Relaxed structures: Cu3AsSe4

In Cu3AsSe4, one Se atom in 16 was replaced by S, Cl or Sb. All runs used one cell of 32 atoms, in which the atoms and the lattice relaxed.

S substituting for Se in Cu3AsSe4 (I-42m), 1 in 16, relaxed in r2SCAN:
32
Lattice="5.5411 -5.5411 0.0065 5.5487 5.5487 0 -5.5384 -0.0102 11.0279" pbc="T T T"
As 8.311 -2.763 0.007
Cu 5.534 0.015 0.005
Se 4.175 -4.175 1.401
Se 1.358 -1.358 1.428
Se 6.897 -1.349 1.431
Se 4.175 1.374 1.445
Cu 5.527 -2.764 2.761
Cu 2.764 0.002 2.783
Cu 8.312 0.021 2.761
Cu 5.546 2.785 2.783
Se 4.121 -1.417 4.125
Se 1.39 1.419 4.111
Se 6.966 1.428 4.125
Se 4.13 4.159 4.111
As 5.55 -0.001 5.52
Cu 2.765 2.784 5.528
Cu 2.851 -2.851 5.602
As -0.025 0.025 5.557
Se 1.416 -1.416 6.944
S -1.376 1.376 6.907
Se 4.141 1.408 6.942
Se 1.401 4.147 6.959
Cu -2.683 0.057 8.179
Cu -0.057 2.683 8.179
Cu 0.014 -2.784 8.283
Cu 2.784 -0.014 8.283
Se 1.402 -4.199 9.596
Se -1.357 -1.357 9.593
Se 4.199 -1.402 9.596
Se 1.357 1.357 9.593
Cu 5.556 -0.007 11.008
As 2.767 2.781 11.012

S substituting for Se in Cu3AsSe4 (I-42m), 1 in 16, relaxed in PBEsol:
32
Lattice="5.5111 -5.5111 0.0059 5.5141 5.5141 0 -5.5067 -0.0074 10.9409" pbc="T T T"
As 8.263 -2.749 0.01
Cu 5.501 0.013 0.005
Se 4.175 -4.175 1.402
Se 1.33 -1.33 1.429
Se 6.833 -1.319 1.436
Se 4.173 1.341 1.45
Cu 5.497 -2.753 2.739
Cu 8.267 0.017 2.739
Cu 2.748 -0.002 2.761
Cu 5.516 2.766 2.761
Se 4.073 -1.437 4.076
Se 1.401 1.427 4.064
Se 6.951 1.441 4.076
Se 4.087 4.113 4.064
As -0.029 0.029 5.521
As 5.517 -0.003 5.471
Cu 2.748 2.766 5.484
Cu 2.836 -2.836 5.558
Se 1.434 -1.434 6.898
S -1.399 1.399 6.875
Se 4.095 1.419 6.902
Se 1.411 4.103 6.917
Cu -2.674 0.059 8.116
Cu -0.059 2.674 8.116
Cu 0.016 -2.767 8.217
Cu 2.767 -0.016 8.217
Se 1.375 -4.194 9.506
Se 4.194 -1.375 9.506
Se -1.327 -1.325 9.499
Se 1.325 1.327 9.499
Cu 5.524 -0.01 10.919
As 2.751 2.764 10.922

S substituting for Se in Cu3AsSe4 (I-42m), 1 in 16, relaxed in HSE06:
32
Lattice="5.5787 -5.5787 0.0088 5.5888 5.5888 0 -5.5749 -0.0139 10.9949" pbc="T T T"
As 8.373 -2.784 0.008
Cu 5.574 0.015 0.009
Se 4.147 -4.147 1.364
Se 1.416 -1.416 1.397
Se 7.004 -1.415 1.397
Se 4.151 1.437 1.411
Cu 5.56 -2.78 2.749
Cu 8.368 0.028 2.749
Cu 2.779 0.008 2.777
Cu 5.581 2.81 2.777
Se 4.204 -1.367 4.143
Se 1.342 1.383 4.134
Se 6.956 1.385 4.143
Se 4.206 4.246 4.134
As -0.013 0.013 5.531
As 5.586 0.003 5.512
Cu 2.781 2.808 5.521
Cu 2.871 -2.871 5.573
S -1.313 1.313 6.835
Se 1.366 -1.366 6.905
Se 4.219 1.37 6.895
Se 1.358 4.231 6.918
Cu -2.69 0.052 8.152
Cu -0.052 2.69 8.152
Cu 0.016 -2.814 8.267
Cu 2.814 -0.016 8.267
Se 1.47 -4.183 9.598
Se 4.183 -1.47 9.598
Se -1.418 -1.426 9.599
Se 1.426 1.418 9.599
Cu 5.596 -0.007 10.977
As 2.787 2.802 10.981

Cl substituting for Se in Cu3AsSe4 (I-42m), 1 in 16, relaxed in r2SCAN:
32
Lattice="5.5873 -5.5873 -0.1233 5.5038 5.5038 0 -5.6672 0.1634 11.2233" pbc="T T T"
Cu 5.539 -5.539 -0.016
As 2.762 2.741 0.009
Se 6.93 -1.426 1.299
Se 4.164 -4.164 1.387
Se 1.374 -1.374 1.401
Se 4.228 1.276 1.363
Cu 5.635 -2.844 2.707
Cu 2.853 -0.095 2.735
Cu 8.348 -0.132 2.707
Cu 5.599 2.651 2.735
Se 4.197 -1.51 4.088
Se 1.461 1.296 4.079
Se 7.014 1.307 4.088
Se 4.207 4.043 4.079
Cu 2.69 -2.69 5.484
As 5.518 -0.015 5.514
As -0.15 0.151 5.508
Cu 2.719 2.785 5.536
Se 1.284 -1.284 6.841
Se 4.078 1.425 6.965
Se 1.339 4.165 7.025
Cl -1.865 1.865 7.461
Cu -0.088 -2.618 8.266
Cu 2.618 0.088 8.266
Cu -3.04 0.116 8.539
Cu -0.116 3.04 8.539
Se 1.174 -4.036 9.73
Se -1.463 -1.238 9.657
Se 4.036 -1.174 9.73
Se 1.238 1.463 9.657
Cu -0.114 0.114 11.099
As 2.611 2.892 11.125

Cl substituting for Se in Cu3AsSe4 (I-42m), 1 in 16, relaxed in PBEsol:
32
Lattice="5.5538 -5.5538 -0.1156 5.4688 5.4688 0 -5.6257 0.157 11.1117" pbc="T T T"
Cu 5.501 -5.501 -0.013
As 2.746 2.723 0.006
Se 6.87 -1.401 1.309
Se 4.157 -4.157 1.394
Se 1.341 -1.341 1.403
Se 4.218 1.25 1.366
Cu 5.604 -2.828 2.691
Cu 2.834 -0.093 2.714
Cu 8.297 -0.136 2.691
Cu 5.562 2.635 2.714
Se 4.156 -1.518 4.035
Se 1.463 1.3 4.041
Se 6.987 1.313 4.035
Se 4.169 4.006 4.041
Cu 2.69 -2.69 5.445
As 5.481 -0.012 5.463
As -0.153 0.153 5.478
Cu 2.692 2.777 5.485
Se 1.298 -1.298 6.785
Se 4.032 1.437 6.908
Se 1.345 4.124 6.968
Cl -1.841 1.841 7.375
Cu -0.078 -2.61 8.19
Cu 2.61 0.078 8.19
Cu -3 0.116 8.44
Cu -0.116 3 8.44
Se -1.428 -1.218 9.549
Se 1.218 1.428 9.549
Se 1.161 -4.04 9.615
Se 4.04 -1.161 9.615
Cu -0.104 0.104 10.997
As 2.597 2.871 11.017

Cl substituting for Se in Cu3AsSe4 (I-42m), 1 in 16, relaxed in HSE06:
32
Lattice="5.6098 -5.6098 -0.1083 5.535 5.535 0 -5.6793 0.1443 11.2464" pbc="T T T"
As 8.366 -2.831 -0.099
Cu 5.559 -5.559 0.014
Se 6.991 -1.456 1.29
Se 4.18 1.355 1.308
Se 4.135 -4.135 1.396
Se 1.447 -1.447 1.362
Cu 5.665 -2.842 2.742
Cu 2.879 -0.09 2.721
Cu 8.377 -0.13 2.742
Cu 5.625 2.656 2.721
Se 4.244 -1.454 4.148
Se 1.446 1.269 4.083
Se 6.99 1.291 4.148
Se 4.266 4.089 4.083
Cu 2.718 -2.718 5.542
As -0.132 0.132 5.499
Cu 2.756 2.779 5.51
As 5.567 -0.032 5.551
Se 1.27 -1.27 6.854
Se 4.182 1.353 6.943
Se 1.335 4.2 7.021
Cl -1.83 1.83 7.476
Cu -0.062 -2.642 8.291
Cu 2.642 0.062 8.291
Cu -3.05 0.114 8.563
Cu -0.114 3.05 8.563
Se -1.515 -1.315 9.719
Se 1.315 1.515 9.719
Se 1.228 -4.021 9.814
Se 4.021 -1.228 9.814
Cu -0.1 0.1 11.11
As 2.659 2.876 11.164

Sb substituting for Se in Cu3AsSe4 (I-42m), 1 in 16, relaxed in r2SCAN:
32
Lattice="5.592 -5.592 -0.0073 5.564 5.564 0 -5.5853 0.0212 11.1409" pbc="T T T"
As 2.84 -2.84 0.012
As 2.8 2.764 0.011
Cu 0.004 -0.004 0.055
Se 1.417 -1.417 1.408
Se 6.968 -1.404 1.403
Se 4.232 1.332 1.434
Se 4.236 -4.236 1.494
Cu 5.649 -2.83 2.782
Cu 8.394 -0.085 2.782
Cu 2.82 -0.049 2.762
Cu 5.613 2.744 2.762
Se 4.212 -1.453 4.09
Se 1.452 1.357 4.119
Se 7.017 1.352 4.09
Se 4.207 4.112 4.119
Cu 2.722 -2.722 5.446
As -0.019 0.019 5.547
Cu 2.815 2.749 5.543
As 5.558 0.006 5.567
Se 1.404 -1.404 6.94
Se 1.429 4.135 6.948
Se 4.148 1.416 7.023
Sb -1.525 1.525 7.123
Cu -0.022 -2.726 8.336
Cu 2.726 0.022 8.336
Cu -2.957 -0.046 8.459
Cu 0.046 2.957 8.459
Se 1.288 -4.162 9.727
Se -1.408 -1.327 9.689
Se 4.162 -1.288 9.727
Se 1.327 1.408 9.689
Cu 0.006 -0.006 11.12

Sb substituting for Se in Cu3AsSe4 (I-42m), 1 in 16, relaxed in PBEsol:
32
Lattice="5.5602 -5.5602 -0.0065 5.5278 5.5278 0 -5.5504 0.0226 11.0468" pbc="T T T"
As 2.824 -2.824 0.007
As 2.787 2.741 0.013
Cu 0.006 -0.006 0.051
Se 1.391 -1.391 1.407
Se 6.909 -1.381 1.405
Se 4.23 1.298 1.445
Se 4.229 -4.229 1.487
Cu 2.805 -0.058 2.741
Cu 5.586 2.723 2.741
Cu 5.618 -2.818 2.754
Cu 8.345 -0.09 2.754
Se 4.175 -1.47 4.048
Se 6.998 1.353 4.048
Se 1.459 1.361 4.066
Se 4.167 4.068 4.066
Cu 2.696 -2.696 5.403
As -0.02 0.02 5.503
As 5.52 0.007 5.526
Cu 2.798 2.73 5.479
Se 1.409 -1.409 6.906
Se 1.441 4.086 6.886
Se 4.092 1.436 6.979
Sb -1.529 1.529 7.081
Cu -0.025 -2.708 8.268
Cu 2.708 0.025 8.268
Cu -2.952 -0.058 8.394
Cu 0.058 2.952 8.394
Se 1.264 -4.151 9.627
Se -1.379 -1.298 9.598
Se 4.151 -1.264 9.627
Se 1.298 1.379 9.598
Cu 0.007 -0.007 11.035

Sb substituting for Se in Cu3AsSe4 (I-42m), 1 in 16, relaxed in HSE06:
32
Lattice="5.6358 -5.6358 -0.0164 5.5683 5.5683 0 -5.6184 0.0501 11.1572" pbc="T T T"
As 2.867 -2.867 0.016
As 2.789 2.78 0.015
Cu 0.013 -0.013 0.071
Se 1.48 -1.48 1.386
Se 7.043 -1.474 1.36
Se 4.179 1.389 1.367
Se 4.217 -4.217 1.463
Cu 5.683 -2.853 2.793
Cu 8.421 -0.115 2.793
Cu 2.824 -0.039 2.762
Cu 5.608 2.745 2.762
Se 4.278 -1.407 4.113
Se 1.404 1.32 4.147
Se 6.975 1.291 4.113
Se 4.248 4.165 4.147
Cu 2.764 -2.764 5.463
Cu 2.836 2.733 5.536
As -0.03 0.03 5.567
As 5.591 -0.023 5.554
Se 1.383 -1.383 6.887
Se 1.37 4.198 6.912
Se 4.241 1.327 6.989
Sb -1.515 1.515 7.151
Cu -0.007 -2.714 8.328
Cu 2.714 0.007 8.328
Cu -3.008 -0.042 8.499
Cu 0.042 3.008 8.499
Se -1.469 -1.385 9.716
Se 1.385 1.469 9.716
Se 1.353 -4.114 9.776
Se 4.114 -1.353 9.776
Cu -0.007 0.007 11.101
